Relaxed structures: Cu2AlGaS4

One point defect at a time was put into Cu2AlGaS4: Al-on-Ga antisite; Cu-on-Al antisite; Cu vacancy (site 2 of 2). The perfect cell has 32 atoms. Its lattice was held, and the atoms relaxed.

A neutral Al-on-Ga antisite in Cu2AlGaS4 (I-4), 32-atom cell, relaxed in r2SCAN:
{"group": "I-4", "cell": {"a": 7.506, "c": 20.981}, "sites": [["Al", "2a", 0, 0, 0], ["Al", "8g", 0.2499, 0.7499, 0.875], ["Cu", "4e", 0, 0, 0.2504], ["Cu", "4f", 0, 0.5, 0.0005], ["Cu", "8g", 0.2491, 0.7506, 0.1247], ["Ga", "2b", 0, 0, 0.5], ["Ga", "2c", 0, 0.5, 0.25], ["Ga", "2d", 0, 0.5, 0.75], ["S", "8g", 0.0023, 0.2511, 0.6867], ["S", "8g", 0.0026, 0.7509, 0.4369], ["S", "8g", 0.003, 0.2505, 0.1871], ["S", "8g", 0.004, 0.7532, 0.9377]]}

A neutral Al-on-Ga antisite in Cu2AlGaS4 (I-4), 32-atom cell, relaxed in PBE:
{"group": "I-4", "cell": {"a": 7.571, "c": 21.185}, "sites": [["Al", "2a", 0, 0, 0], ["Al", "8g", 0.2498, 0.7502, 0.8751], ["Cu", "4e", 0, 0, 0.2506], ["Cu", "4f", 0, 0.5, 0.0006], ["Cu", "8g", 0.2487, 0.7508, 0.1246], ["Ga", "2b", 0, 0, 0.5], ["Ga", "2c", 0, 0.5, 0.25], ["Ga", "2d", 0, 0.5, 0.75], ["S", "8g", 0.0021, 0.2504, 0.6864], ["S", "8g", 0.0023, 0.7499, 0.4367], ["S", "8g", 0.0027, 0.2493, 0.187], ["S", "8g", 0.0039, 0.753, 0.9378]]}

A neutral Cu-on-Al antisite in Cu2AlGaS4 (I-4), 32-atom cell, spin-polarized, relaxed in r2SCAN:
{"group": "I-4", "cell": {"a": 7.506, "c": 20.981}, "sites": [["Al", "2b", 0, 0, 0.5], ["Al", "2c", 0, 0.5, 0.25], ["Al", "2d", 0, 0.5, 0.75], ["Cu", "2a", 0, 0, 0], ["Cu", "4e", 0, 0, 0.2486], ["Cu", "4f", 0, 0.5, 0.5043], ["Cu", "8g", 0.2469, 0.253, 0.6252], ["Ga", "8g", 0.2437, 0.2512, 0.8766], ["S", "8g", 0.001, 0.7465, 0.1872], ["S", "8g", 0.001, 0.2484, 0.4382], ["S", "8g", 0.0019, 0.7496, 0.6889], ["S", "8g", 0.0034, 0.7527, 0.9379]]}

A neutral Cu-on-Al antisite in Cu2AlGaS4 (I-4), 32-atom cell, spin-polarized, relaxed in PBE:
{"group": "I-4", "cell": {"a": 7.571, "c": 21.185}, "sites": [["Al", "2b", 0, 0, 0.5], ["Al", "2c", 0, 0.5, 0.25], ["Al", "2d", 0, 0.5, 0.75], ["Cu", "2a", 0, 0, 0], ["Cu", "4e", 0, 0, 0.2485], ["Cu", "4f", 0, 0.5, 0.5043], ["Cu", "8g", 0.2468, 0.253, 0.6252], ["Ga", "8g", 0.2436, 0.2515, 0.8766], ["S", "8g", 0.0001, 0.2487, 0.4384], ["S", "8g", 0.0001, 0.2533, 0.1874], ["S", "8g", 0.0007, 0.7499, 0.6891], ["S", "8g", 0.0043, 0.7527, 0.938]]}

A neutral Cu vacancy (site 2 of 2) in Cu2AlGaS4 (I-4), 32-atom cell, spin-polarized, relaxed in r2SCAN:
{"group": "I-4", "cell": {"a": 7.506, "c": 20.981}, "sites": [["Al", "8g", 0.2459, 0.2518, 0.3769], ["Cu", "2a", 0, 0, 0], ["Cu", "2c", 0, 0.5, 0.25], ["Cu", "2d", 0, 0.5, 0.75], ["Cu", "8g", 0.2455, 0.7506, 0.3764], ["Ga", "4e", 0, 0, 0.2503], ["Ga", "4f", 0, 0.5, 0.0037], ["S", "8g", 0.0016, 0.252, 0.9371], ["S", "8g", 0.0016, 0.7511, 0.187], ["S", "8g", 0.0037, 0.7501, 0.6866], ["S", "8g", 0.0043, 0.2451, 0.4387]]}

A neutral Cu vacancy (site 2 of 2) in Cu2AlGaS4 (I-4), 32-atom cell, spin-polarized, relaxed in PBE:
{"group": "I-4", "cell": {"a": 7.571, "c": 21.185}, "sites": [["Al", "8g", 0.2462, 0.2523, 0.3767], ["Cu", "2a", 0, 0, 0], ["Cu", "2c", 0, 0.5, 0.25], ["Cu", "2d", 0, 0.5, 0.75], ["Cu", "8g", 0.245, 0.7505, 0.3765], ["Ga", "4e", 0, 0, 0.2505], ["Ga", "4f", 0, 0.5, 0.0039], ["S", "8g", 0.0011, 0.7503, 0.1869], ["S", "8g", 0.0012, 0.2511, 0.937], ["S", "8g", 0.0035, 0.749, 0.6863], ["S", "8g", 0.0046, 0.2443, 0.4385]]}
